Relaxed structures: Y2PtAl

Superlattices of Y2PtAl and Y2PdAl were built with (001) interfaces. Each has n planes of Pt and then n of Pd, and n was varied. Indices refer to the conventional cell of the ordered crystal (Amm2). Each stands free: its atoms and lattice relaxed, so the two kinds of layer share one in-plane lattice. The two pure crystals are given unstrained, in the same structure.

Y2PtAl (Amm2), relaxed in PBEsol (VASP):
{"group": "Amm2", "cell": {"a": 4.301, "b": 3.869, "c": 10.881}, "sites": [["Al", "2b", 0.5, 0, 0.5779], ["Pt", "2a", 0, 0, 0.7193], ["Y", "2a", 0, 0, 0.999], ["Y", "2b", 0.5, 0, 0.2907]]}

Y4PdPtAl2 (Pmm2), 1 + 1 superlattice, relaxed in PBEsol (VASP):
{"group": "Pmm2", "cell": {"a": 3.813, "b": 4.354, "c": 10.95}, "sites": [["Al", "1b", 0, 0.5, 0.4228], ["Al", "1d", 0.5, 0.5, 0.9229], ["Pd", "1c", 0.5, 0, 0.782], ["Pt", "1a", 0, 0, 0.2816], ["Y", "1a", 0, 0, 0.0039], ["Y", "1b", 0, 0.5, 0.7074], ["Y", "1c", 0.5, 0, 0.4964], ["Y", "1d", 0.5, 0.5, 0.209]]}

Y4PdPtAl2 (Pmm2), 2 + 2 superlattice, relaxed in r2SCAN (VASP):
{"group": "Pmm2", "cell": {"a": 3.877, "b": 4.403, "c": 22.126}, "sites": [["Al", "1b", 0, 0.5, 0.2112], ["Al", "1b", 0, 0.5, 0.7115], ["Al", "1d", 0.5, 0.5, 0.46], ["Al", "1d", 0.5, 0.5, 0.9626], ["Pd", "1a", 0, 0, 0.6411], ["Pd", "1c", 0.5, 0, 0.8928], ["Pt", "1a", 0, 0, 0.1429], ["Pt", "1c", 0.5, 0, 0.3911], ["Y", "1a", 0, 0, 0.0021], ["Y", "1a", 0, 0, 0.4952], ["Y", "1b", 0, 0.5, 0.3539], ["Y", "1b", 0, 0.5, 0.8553], ["Y", "1c", 0.5, 0, 0.2486], ["Y", "1c", 0.5, 0, 0.7485], ["Y", "1d", 0.5, 0.5, 0.1058], ["Y", "1d", 0.5, 0.5, 0.6034]]}

Y4PdPtAl2 (Pmm2), 2 + 2 superlattice, relaxed in PBEsol (VASP):
{"group": "Pmm2", "cell": {"a": 3.812, "b": 4.359, "c": 21.892}, "sites": [["Al", "1b", 0, 0.5, 0.2114], ["Al", "1b", 0, 0.5, 0.7114], ["Al", "1d", 0.5, 0.5, 0.4606], ["Al", "1d", 0.5, 0.5, 0.9623], ["Pd", "1a", 0, 0, 0.6404], ["Pd", "1c", 0.5, 0, 0.8916], ["Pt", "1a", 0, 0, 0.1417], ["Pt", "1c", 0.5, 0, 0.3905], ["Y", "1a", 0, 0, 0.0029], ["Y", "1a", 0, 0, 0.4969], ["Y", "1b", 0, 0.5, 0.3537], ["Y", "1b", 0, 0.5, 0.8545], ["Y", "1c", 0.5, 0, 0.2499], ["Y", "1c", 0.5, 0, 0.7499], ["Y", "1d", 0.5, 0.5, 0.1052], ["Y", "1d", 0.5, 0.5, 0.603]]}

Y2PdAl (Amm2), relaxed in PBEsol (VASP):
{"group": "Amm2", "cell": {"a": 4.402, "b": 3.746, "c": 11.059}, "sites": [["Al", "2b", 0.5, 0, 0.5767], ["Pd", "2a", 0, 0, 0.717], ["Y", "2a", 0, 0, 0], ["Y", "2b", 0.5, 0, 0.2932]]}
